Relaxed structures: VF5

In VF5, every V atom was replaced by P, Nb, Sb or Ta. Each began in the structure of VF5, and the atoms and the lattice relaxed within its symmetry.

VF5 (P4/n), relaxed in r2SCAN+D3(BJ) (VASP):
{"group": "P4/n", "origin": 2, "cell": {"a": 6.0, "c": 4.295}, "sites": [["F", "2c", 0.25, 0.25, 0.249], ["F", "8g", 0.0202, 0.6687, 0.2449], ["V", "2c", 0.25, 0.25, 0.8505]]}

VF5 (P4/n), relaxed in rev-vdW-DF2 (VASP):
{"group": "P4/n", "origin": 2, "cell": {"a": 6.08, "c": 4.478}, "sites": [["F", "2c", 0.25, 0.25, 0.2323], ["F", "8g", 0.0184, 0.6714, 0.2465], ["V", "2c", 0.25, 0.25, 0.8491]]}

VF5 (P4/n), relaxed in HSE06+D3 (VASP):
{"group": "P4/n", "origin": 2, "cell": {"a": 6.175, "c": 4.653}, "sites": [["F", "2c", 0.25, 0.25, 0.2144], ["F", "8g", 0.0097, 0.6742, 0.2445], ["V", "2c", 0.25, 0.25, 0.8515]]}

VF5 (P4/n), relaxed in optB88-vdW (SIESTA):
{"group": "P4/n", "origin": 2, "cell": {"a": 5.963, "c": 4.447}, "sites": [["F", "2c", 0.25, 0.25, 0.2319], ["F", "8g", 0.0255, 0.6734, 0.2503], ["V", "2c", 0.25, 0.25, 0.8452]]}

PF5 (P4/n), unstable to distortion according to a learned potential, relaxed in r2SCAN+D3(BJ) (VASP):
{"group": "P4/n", "origin": 2, "cell": {"a": 5.778, "c": 4.35}, "sites": [["F", "2c", 0.25, 0.25, 0.1784], ["F", "8g", 0.0078, 0.6846, 0.2483], ["P", "2c", 0.25, 0.25, 0.8263]]}

PF5 (P4/n), unstable to distortion according to a learned potential, relaxed in rev-vdW-DF2 (VASP):
{"group": "P4/n", "origin": 2, "cell": {"a": 5.854, "c": 4.48}, "sites": [["F", "2c", 0.25, 0.25, 0.1694], ["F", "8g", 0.0082, 0.6881, 0.2498], ["P", "2c", 0.25, 0.25, 0.8237]]}

PF5 (P4/n), unstable to distortion according to a learned potential, relaxed in HSE06+D3 (VASP):
{"group": "P4/n", "origin": 2, "cell": {"a": 5.947, "c": 4.552}, "sites": [["F", "2c", 0.25, 0.25, 0.1564], ["F", "8g", 0.0006, 0.6912, 0.2511], ["P", "2c", 0.25, 0.25, 0.8211]]}

PF5 (P4/n), unstable to distortion according to a learned potential, relaxed in optB88-vdW (SIESTA):
{"group": "P4/n", "origin": 2, "cell": {"a": 5.701, "c": 4.339}, "sites": [["F", "2c", 0.25, 0.25, 0.1891], ["F", "8g", 0.0197, 0.6877, 0.2493], ["P", "2c", 0.25, 0.25, 0.8266]]}

NbF5 (P4/n), relaxed in r2SCAN+D3(BJ) (VASP):
{"group": "P4/n", "origin": 2, "cell": {"a": 6.164, "c": 4.179}, "sites": [["F", "2c", 0.25, 0.25, 0.3011], ["F", "8g", 0.0299, 0.6529, 0.2414], ["Nb", "2c", 0.25, 0.25, 0.8478]]}

NbF5 (P4/n), relaxed in rev-vdW-DF2 (VASP):
{"group": "P4/n", "origin": 2, "cell": {"a": 6.303, "c": 4.197}, "sites": [["F", "2c", 0.25, 0.25, 0.2931], ["F", "8g", 0.0265, 0.6564, 0.2437], ["Nb", "2c", 0.25, 0.25, 0.8391]]}

NbF5 (P4/n), relaxed in optB88-vdW (SIESTA):
{"group": "P4/n", "origin": 2, "cell": {"a": 6.225, "c": 4.19}, "sites": [["F", "2c", 0.25, 0.25, 0.288], ["F", "8g", 0.0335, 0.6581, 0.2477], ["Nb", "2c", 0.25, 0.25, 0.8297]]}

SbF5 (I4/m), relaxed in r2SCAN+D3(BJ) (VASP):
{"group": "I4/m", "cell": {"a": 6.264, "c": 4.035}, "sites": [["F", "2b", 0, 0, 0.5], ["F", "8h", 0.0922, 0.2822, 0], ["Sb", "2a", 0, 0, 0]]}

SbF5 (I4/m), relaxed in rev-vdW-DF2 (VASP):
{"group": "I4/m", "cell": {"a": 6.393, "c": 4.096}, "sites": [["F", "2b", 0, 0, 0.5], ["F", "8h", 0.0888, 0.2807, 0], ["Sb", "2a", 0, 0, 0]]}

SbF5 (I4/m), relaxed in HSE06+D3 (VASP):
{"group": "I4/m", "cell": {"a": 6.617, "c": 4.05}, "sites": [["F", "2b", 0, 0, 0.5], ["F", "8h", 0.0832, 0.2682, 0], ["Sb", "2a", 0, 0, 0]]}

SbF5 (I4/m), relaxed in optB88-vdW (SIESTA):
{"group": "I4/m", "cell": {"a": 6.292, "c": 4.203}, "sites": [["F", "2b", 0, 0, 0.5], ["F", "8h", 0.09, 0.291, 0], ["Sb", "2a", 0, 0, 0]]}

TaF5 (P4/n), relaxed in r2SCAN+D3(BJ) (VASP):
{"group": "P4/n", "origin": 2, "cell": {"a": 6.199, "c": 4.124}, "sites": [["F", "2c", 0.25, 0.25, 0.2959], ["F", "8g", 0.0312, 0.6508, 0.2431], ["Ta", "2c", 0.25, 0.25, 0.8324]]}

TaF5 (P4/n), relaxed in rev-vdW-DF2 (VASP):
{"group": "P4/n", "origin": 2, "cell": {"a": 6.336, "c": 4.132}, "sites": [["F", "2c", 0.25, 0.25, 0.2891], ["F", "8g", 0.0282, 0.6539, 0.245], ["Ta", "2c", 0.25, 0.25, 0.8216]]}

TaF5 (P4/n), relaxed in HSE06+D3 (VASP):
{"group": "P4/n", "origin": 2, "cell": {"a": 6.501, "c": 4.122}, "sites": [["F", "2c", 0.25, 0.25, 0.2891], ["F", "8g", 0.0186, 0.6585, 0.2437], ["Ta", "2c", 0.25, 0.25, 0.8246]]}

TaF5 (P4/n), relaxed in optB88-vdW (SIESTA):
{"group": "P4/n", "origin": 2, "cell": {"a": 6.253, "c": 4.134}, "sites": [["F", "2c", 0.25, 0.25, 0.2846], ["F", "8g", 0.0334, 0.656, 0.2467], ["Ta", "2c", 0.25, 0.25, 0.8171]]}

TaF5 (P4/n), held on the lattice of VF5, relaxed in r2SCAN+D3(BJ) (VASP):
{"group": "P4/n", "origin": 2, "cell": {"a": 5.999, "c": 4.294}, "sites": [["F", "2c", 0.25, 0.25, 0.3043], ["F", "8g", 0.0357, 0.6476, 0.2365], ["Ta", "2c", 0.25, 0.25, 0.8664]]}

TaF5 (P4/n), held on the lattice of VF5, relaxed in rev-vdW-DF2 (VASP):
{"group": "P4/n", "origin": 2, "cell": {"a": 6.08, "c": 4.478}, "sites": [["F", "2c", 0.25, 0.25, 0.2926], ["F", "8g", 0.0323, 0.6498, 0.2342], ["Ta", "2c", 0.25, 0.25, 0.8737]]}

TaF5 (P4/n), held on the lattice of VF5, relaxed in HSE06+D3 (VASP):
{"group": "P4/n", "origin": 2, "cell": {"a": 6.173, "c": 4.653}, "sites": [["F", "2c", 0.25, 0.25, 0.28], ["F", "8g", 0.0234, 0.6516, 0.2272], ["Ta", "2c", 0.25, 0.25, 0.8832]]}

TaF5 (P4/n), held on the lattice of VF5, relaxed in optB88-vdW (SIESTA):
{"group": "P4/n", "origin": 2, "cell": {"a": 5.964, "c": 4.445}, "sites": [["F", "2c", 0.25, 0.25, 0.29], ["F", "8g", 0.0391, 0.6509, 0.2392], ["Ta", "2c", 0.25, 0.25, 0.8682]]}
